Sr4PbS5 (I4/m)

The starting structure is a calculated one from the Open Quantum Materials Database.

VASP relaxed the cell in HSE06, with PBE PAW potentials (S, Sr_sv, Pb_d), a 450 eV cutoff, Gaussian smearing of 0.02 eV, 25% exact exchange screened at 0.2 1/Å, Pulay mixing, and energies, forces and stresses corrected to twice the k-points along each axis by r2SCAN's change. A copy was also relaxed with r2SCAN (VASP) and the machine-learned potential PET-OMat-S.

Computing times, on virtual CPUs of a shared Intel Xeon server
Method | k-points | One run
HSE06 (VASP) | 2×2×2 | 3.7 min on 2 CPUs
r2SCAN (VASP) | 5×5×5 | 3.7 min on 2 CPUs
OFR2 (VASP) | 5×5×5 | 3.5 min on 1 CPU
PET-OMat-S | n/a | under 1 s on 1 CPU
One run is the wall time to compute the 10-atom cell from scratch, at fixed geometry with those k-points, plus any analysis of its bands, orbitals and charges, which differs between methods. Semilocal runs correct the energies, forces and stresses of HSE06 (VASP) for a coarse k-mesh, and a single run's time leaves them out.

Spin-orbit coupling is left out of the properties listed below, though the crystal holds Pb. The formation energy's elemental references include the S8 molecule. The HSE06 k-mesh is coarse, which can put its gap about 0.1 eV off.

The crystal is tetragonal (I4/m). Its primitive cell in fractional coordinates:
a, b, c = 7.381, 7.381, 7.381 Å; α, β, γ = 99.58°, 99.58°, 131.84°
S 0.5 0.5 0
S 0.6993 0.1001 0.7994
S 0.3007 0.8999 0.2006
S 0.1001 0.3007 0.4008
S 0.8999 0.6993 0.5992
Sr 0.3987 0.2009 0.5996
Sr 0.6013 0.7991 0.4004
Sr 0.2009 0.6013 0.8022
Sr 0.7991 0.3987 0.1978
Pb 0 0 0

Sr has 6 S at 3.00 to 3.02 Å; Pb has 6 S at 3.01 to 3.02 Å.

Property | HSE06 | r2SCAN | PET-OMat-S
Band gap (eV) | 3.13 | 2.74 | n/a
Formation energy (eV/atom) | −1.958 | −2.112 | −1.838
Volume per atom (Å³) | 27.35 | 27.46 | 27.73
Bulk modulus (GPa) | n/a | n/a | 49
Harmonic-mean hole mass (m_e) | n/a | 0.46 | n/a
Shear modulus (GPa) | n/a | n/a | 31

In HSE06 the conduction edge is mainly Sr d.

At 0 K, PBEsol in the program VASP finds no imaginary vibration at the zone centre.